Computed properties of SbNbTe4 (Pmn21)

The starting structure is that of WTe2 (Pmn2_1), with W replaced by equal parts of Sb and Nb in one ordered arrangement.

How was it computed?
PBE+D3(BJ): plane-wave DFT (GPAW), gave the structure

Computing times, on virtual CPUs of a shared server
Method | k-points | One run
PBE+D3(BJ) (GPAW) | 8×5×2 | 1.8 min on 8 CPUs
One run is the wall time to compute the 12-atom cell from scratch, at fixed geometry with those k-points, plus any analysis of its bands, orbitals and charges, which differs between methods.

The density of states is a broadened average over interpolated bands, and can be 20% or more from the value at the Fermi level itself. The k-mesh alone can make changes of about 3% in the density of states, so its trend here is hardly resolved.

What does the calculation predict?
Property | PBE+D3(BJ)
Formation energy (eV/atom) | −0.143
Volume per atom (Å³) | 27.29
Density of states within 0.4 eV of E_F (states/eV per atom) | 0.54

It has no band gap in PBE+D3(BJ), and the states at the Fermi level are mainly Te p and Nb d.

Where are the atoms?
data_SbNbTe4
_symmetry_space_group_name_H-M 'Pmn21'
_symmetry_Int_Tables_number 31
_cell_length_a 3.655
_cell_length_b 6.248
_cell_length_c 14.34
_cell_angle_alpha 90
_cell_angle_beta 90
_cell_angle_gamma 90
loop_
_atom_site_label
_atom_site_fract_x
_atom_site_fract_y
_atom_site_fract_z
Nb1 0 0.1799 0.0193
Sb1 0 0.4577 0.4936
Te1 0 0.0355 0.4006
Te2 0 0.3784 0.8362
Te3 0 0.8012 0.6719
Te4 0 0.7908 0.1236